Relaxed structures: AlB3N4

In AlB3N4, every B atom was replaced by P, Ga or In. Each began in the structure of AlB3N4, and the atoms and the lattice relaxed within its symmetry.

AlGa3N4 (Pmm2), unstable to distortion according to a learned potential, relaxed in PBE+D3(BJ) (VASP):
{"group": "Pmm2", "cell": {"a": 3.165, "b": 6.943, "c": 5.537}, "sites": [["Al", "1a", 0, 0, 0.0454], ["Ga", "1b", 0, 0.5, 0.9529], ["Ga", "1c", 0.5, 0, 0.5485], ["Ga", "1d", 0.5, 0.5, 0.4531], ["N", "1a", 0, 0, 0.372], ["N", "1b", 0, 0.5, 0.6219], ["N", "1c", 0.5, 0, 0.8846], ["N", "1d", 0.5, 0.5, 0.1218]]}

AlIn3N4 (Pmm2), unstable to distortion according to a learned potential, relaxed in PBE+D3(BJ) (VASP):
{"group": "Pmm2", "cell": {"a": 3.401, "b": 6.872, "c": 6.13}, "sites": [["Al", "1a", 0, 0, 0.0641], ["In", "1b", 0, 0.5, 0.9343], ["In", "1c", 0.5, 0, 0.5687], ["In", "1d", 0.5, 0.5, 0.4316], ["N", "1a", 0, 0, 0.365], ["N", "1b", 0, 0.5, 0.6086], ["N", "1c", 0.5, 0, 0.9201], ["N", "1d", 0.5, 0.5, 0.1076]]}
